Relaxed structures: Zr3AlC2

In Zr3AlC2, one C atom in 12 was replaced by O, P or Ge. All runs used one cell of 36 atoms, in which the atoms and the lattice relaxed.

O substituting for C in Zr3AlC2 (P63/mmc), 1 in 12, relaxed in r2SCAN:
{"group": "P31m", "cell": {"a": 5.77, "c": 19.822}, "sites": [["Al", "3c", 0, 0.3339, 0.2513], ["Al", "3c", 0, 0.3342, 0.7493], ["C", "1a", 0, 0, 0.072], ["C", "2b", "1/3", "2/3", 0.072], ["C", "2b", "1/3", "2/3", 0.4287], ["C", "3c", 0, 0.6667, 0.9293], ["C", "3c", 0, 0.6673, 0.5691], ["O", "1a", 0, 0, 0.4288], ["Zr", "1a", 0, 0, 0.6296], ["Zr", "1a", 0, 0, 0.8695], ["Zr", "2b", "1/3", "2/3", 0.6301], ["Zr", "2b", "1/3", "2/3", 0.8696], ["Zr", "3c", 0, 0.3334, 0.0007], ["Zr", "3c", 0, 0.3395, 0.4999], ["Zr", "3c", 0, 0.6644, 0.3682], ["Zr", "3c", 0, 0.6668, 0.1319]]}

O substituting for C in Zr3AlC2 (P63/mmc), 1 in 12, relaxed in PBEsol:
{"group": "P31m", "cell": {"a": 5.723, "c": 19.686}, "sites": [["Al", "3c", 0, 0.3332, 0.7494], ["Al", "3c", 0, 0.3344, 0.2512], ["C", "1a", 0, 0, 0.0718], ["C", "2b", "1/3", "2/3", 0.0718], ["C", "2b", "1/3", "2/3", 0.4289], ["C", "3c", 0, 0.6667, 0.9295], ["C", "3c", 0, 0.6671, 0.5691], ["O", "1a", 0, 0, 0.4288], ["Zr", "1a", 0, 0, 0.6293], ["Zr", "1a", 0, 0, 0.8699], ["Zr", "2b", "1/3", "2/3", 0.6297], ["Zr", "2b", "1/3", "2/3", 0.8699], ["Zr", "3c", 0, 0.3334, 0.0007], ["Zr", "3c", 0, 0.3383, 0.4998], ["Zr", "3c", 0, 0.6649, 0.3687], ["Zr", "3c", 0, 0.6667, 0.1315]]}

O substituting for C in Zr3AlC2 (P63/mmc), 1 in 12, relaxed in HSE06:
{"group": "P31m", "cell": {"a": 5.749, "c": 19.758}, "sites": [["Al", "3c", 0, 0.6661, 0.7486], ["Al", "3c", 0, 0.6664, 0.2507], ["C", "1a", 0, 0, 0.928], ["C", "2b", "1/3", "2/3", 0.5712], ["C", "2b", "1/3", "2/3", 0.928], ["C", "3c", 0, 0.3327, 0.431], ["C", "3c", 0, 0.3333, 0.0705], ["O", "1a", 0, 0, 0.5714], ["Zr", "1a", 0, 0, 0.1299], ["Zr", "1a", 0, 0, 0.371], ["Zr", "2b", "1/3", "2/3", 0.13], ["Zr", "2b", "1/3", "2/3", 0.3705], ["Zr", "3c", 0, 0.3332, 0.8685], ["Zr", "3c", 0, 0.336, 0.6313], ["Zr", "3c", 0, 0.6605, 0.5002], ["Zr", "3c", 0, 0.6665, 0.9992]]}

O substituting for C in Zr3AlC2 (P63/mmc), 1 in 12, relaxed in HSE12s:
{"group": "P31m", "cell": {"a": 5.744, "c": 19.761}, "sites": [["Al", "3c", 0, 0.6662, 0.7485], ["Al", "3c", 0, 0.6667, 0.2507], ["C", "1a", 0, 0, 0.9281], ["C", "2b", "1/3", "2/3", 0.5712], ["C", "2b", "1/3", "2/3", 0.9281], ["C", "3c", 0, 0.3327, 0.4311], ["C", "3c", 0, 0.3334, 0.0705], ["O", "1a", 0, 0, 0.5713], ["Zr", "1a", 0, 0, 0.1298], ["Zr", "1a", 0, 0, 0.3712], ["Zr", "2b", "1/3", "2/3", 0.1299], ["Zr", "2b", "1/3", "2/3", 0.3706], ["Zr", "3c", 0, 0.3332, 0.8686], ["Zr", "3c", 0, 0.3358, 0.6312], ["Zr", "3c", 0, 0.6606, 0.5002], ["Zr", "3c", 0, 0.6665, 0.9992]]}

P substituting for C in Zr3AlC2 (P63/mmc), 1 in 12, relaxed in r2SCAN:
{"group": "P31m", "cell": {"a": 5.83, "c": 19.949}, "sites": [["Al", "3c", 0, 0.6709, 0.2489], ["Al", "3c", 0, 0.677, 0.7523], ["C", "1a", 0, 0, 0.9297], ["C", "2b", "1/3", "2/3", 0.5706], ["C", "2b", "1/3", "2/3", 0.9296], ["C", "3c", 0, 0.3337, 0.071], ["C", "3c", 0, 0.3339, 0.4266], ["P", "1a", 0, 0, 0.5723], ["Zr", "1a", 0, 0, 0.1297], ["Zr", "1a", 0, 0, 0.3687], ["Zr", "2b", "1/3", "2/3", 0.1301], ["Zr", "2b", "1/3", "2/3", 0.367], ["Zr", "3c", 0, 0.3335, 0.8707], ["Zr", "3c", 0, 0.3598, 0.6349], ["Zr", "3c", 0, 0.653, 0.4968], ["Zr", "3c", 0, 0.6665, 0.0004]]}

P substituting for C in Zr3AlC2 (P63/mmc), 1 in 12, relaxed in PBEsol:
{"group": "P31m", "cell": {"a": 5.781, "c": 19.807}, "sites": [["Al", "3c", 0, 0.3229, 0.2477], ["Al", "3c", 0, 0.3308, 0.7511], ["C", "1a", 0, 0, 0.07], ["C", "2b", "1/3", "2/3", 0.0701], ["C", "2b", "1/3", "2/3", 0.4298], ["C", "3c", 0, 0.6664, 0.9291], ["C", "3c", 0, 0.6665, 0.5733], ["P", "1a", 0, 0, 0.4276], ["Zr", "1a", 0, 0, 0.6313], ["Zr", "1a", 0, 0, 0.8705], ["Zr", "2b", "1/3", "2/3", 0.6327], ["Zr", "2b", "1/3", "2/3", 0.8703], ["Zr", "3c", 0, 0.3334, 0.9995], ["Zr", "3c", 0, 0.3466, 0.5033], ["Zr", "3c", 0, 0.6393, 0.3655], ["Zr", "3c", 0, 0.6664, 0.1288]]}

P substituting for C in Zr3AlC2 (P63/mmc), 1 in 12, relaxed in HSE06:
{"group": "P31m", "cell": {"a": 5.807, "c": 19.894}, "sites": [["Al", "3c", 0, 0.6701, 0.2489], ["Al", "3c", 0, 0.6757, 0.7522], ["C", "1a", 0, 0, 0.9298], ["C", "2b", "1/3", "2/3", 0.5705], ["C", "2b", "1/3", "2/3", 0.9297], ["C", "3c", 0, 0.3336, 0.0709], ["C", "3c", 0, 0.3338, 0.4268], ["P", "1a", 0, 0, 0.572], ["Zr", "1a", 0, 0, 0.1292], ["Zr", "1a", 0, 0, 0.3692], ["Zr", "2b", "1/3", "2/3", 0.1295], ["Zr", "2b", "1/3", "2/3", 0.3677], ["Zr", "3c", 0, 0.3334, 0.8712], ["Zr", "3c", 0, 0.3598, 0.6344], ["Zr", "3c", 0, 0.653, 0.4969], ["Zr", "3c", 0, 0.6665, 0.0004]]}

P substituting for C in Zr3AlC2 (P63/mmc), 1 in 12, relaxed in HSE12s:
{"group": "P31m", "cell": {"a": 5.804, "c": 19.897}, "sites": [["Al", "3c", 0, 0.6702, 0.2489], ["Al", "3c", 0, 0.6755, 0.7522], ["C", "1a", 0, 0, 0.9298], ["C", "2b", "1/3", "2/3", 0.5704], ["C", "2b", "1/3", "2/3", 0.9298], ["C", "3c", 0, 0.3336, 0.0708], ["C", "3c", 0, 0.3339, 0.4268], ["P", "1a", 0, 0, 0.5719], ["Zr", "1a", 0, 0, 0.1291], ["Zr", "1a", 0, 0, 0.3693], ["Zr", "2b", "1/3", "2/3", 0.1294], ["Zr", "2b", "1/3", "2/3", 0.3678], ["Zr", "3c", 0, 0.3334, 0.8713], ["Zr", "3c", 0, 0.3598, 0.6343], ["Zr", "3c", 0, 0.6529, 0.4969], ["Zr", "3c", 0, 0.6665, 0.0004]]}

Ge substituting for C in Zr3AlC2 (P63/mmc), 1 in 12, relaxed in r2SCAN:
{"group": "P31m", "cell": {"a": 5.844, "c": 20.002}, "sites": [["Al", "3c", 0, 0.6733, 0.2483], ["Al", "3c", 0, 0.6817, 0.7534], ["C", "1a", 0, 0, 0.9303], ["C", "2b", "1/3", "2/3", 0.57], ["C", "2b", "1/3", "2/3", 0.9303], ["C", "3c", 0, 0.3338, 0.4257], ["C", "3c", 0, 0.3339, 0.0712], ["Ge", "1a", 0, 0, 0.5748], ["Zr", "1a", 0, 0, 0.1294], ["Zr", "1a", 0, 0, 0.368], ["Zr", "2b", "1/3", "2/3", 0.13], ["Zr", "2b", "1/3", "2/3", 0.3658], ["Zr", "3c", 0, 0.3337, 0.8716], ["Zr", "3c", 0, 0.372, 0.6354], ["Zr", "3c", 0, 0.6497, 0.4953], ["Zr", "3c", 0, 0.6664, 0.0007]]}

Ge substituting for C in Zr3AlC2 (P63/mmc), 1 in 12, relaxed in PBEsol:
{"group": "P31m", "cell": {"a": 5.794, "c": 19.858}, "sites": [["Al", "3c", 0, 0.3187, 0.2464], ["Al", "3c", 0, 0.3276, 0.7517], ["C", "1a", 0, 0, 0.0694], ["C", "2b", "1/3", "2/3", 0.0694], ["C", "2b", "1/3", "2/3", 0.4306], ["C", "3c", 0, 0.6662, 0.929], ["C", "3c", 0, 0.6666, 0.5741], ["Ge", "1a", 0, 0, 0.4247], ["Zr", "1a", 0, 0, 0.6319], ["Zr", "1a", 0, 0, 0.8708], ["Zr", "2b", "1/3", "2/3", 0.634], ["Zr", "2b", "1/3", "2/3", 0.8703], ["Zr", "3c", 0, 0.3335, 0.9992], ["Zr", "3c", 0, 0.35, 0.5049], ["Zr", "3c", 0, 0.6257, 0.3648], ["Zr", "3c", 0, 0.6663, 0.128]]}

Ge substituting for C in Zr3AlC2 (P63/mmc), 1 in 12, relaxed in HSE06:
{"group": "P31m", "cell": {"a": 5.822, "c": 19.952}, "sites": [["Al", "3c", 0, 0.6721, 0.2483], ["Al", "3c", 0, 0.6804, 0.7534], ["C", "1a", 0, 0, 0.9304], ["C", "2b", "1/3", "2/3", 0.5699], ["C", "2b", "1/3", "2/3", 0.9305], ["C", "3c", 0, 0.3337, 0.4259], ["C", "3c", 0, 0.3338, 0.0711], ["Ge", "1a", 0, 0, 0.5746], ["Zr", "1a", 0, 0, 0.129], ["Zr", "1a", 0, 0, 0.3684], ["Zr", "2b", "1/3", "2/3", 0.1295], ["Zr", "2b", "1/3", "2/3", 0.3664], ["Zr", "3c", 0, 0.3335, 0.872], ["Zr", "3c", 0, 0.3723, 0.635], ["Zr", "3c", 0, 0.6497, 0.4953], ["Zr", "3c", 0, 0.6663, 0.0007]]}

Ge substituting for C in Zr3AlC2 (P63/mmc), 1 in 12, relaxed in HSE12s:
{"group": "P31m", "cell": {"a": 5.819, "c": 19.954}, "sites": [["Al", "3c", 0, 0.3197, 0.2466], ["Al", "3c", 0, 0.3279, 0.7517], ["C", "1a", 0, 0, 0.0695], ["C", "2b", "1/3", "2/3", 0.0695], ["C", "2b", "1/3", "2/3", 0.4301], ["C", "3c", 0, 0.6662, 0.929], ["C", "3c", 0, 0.6663, 0.5741], ["Ge", "1a", 0, 0, 0.4255], ["Zr", "1a", 0, 0, 0.6315], ["Zr", "1a", 0, 0, 0.8711], ["Zr", "2b", "1/3", "2/3", 0.6335], ["Zr", "2b", "1/3", "2/3", 0.8706], ["Zr", "3c", 0, 0.3337, 0.9993], ["Zr", "3c", 0, 0.3505, 0.5047], ["Zr", "3c", 0, 0.6276, 0.3652], ["Zr", "3c", 0, 0.6664, 0.1278]]}
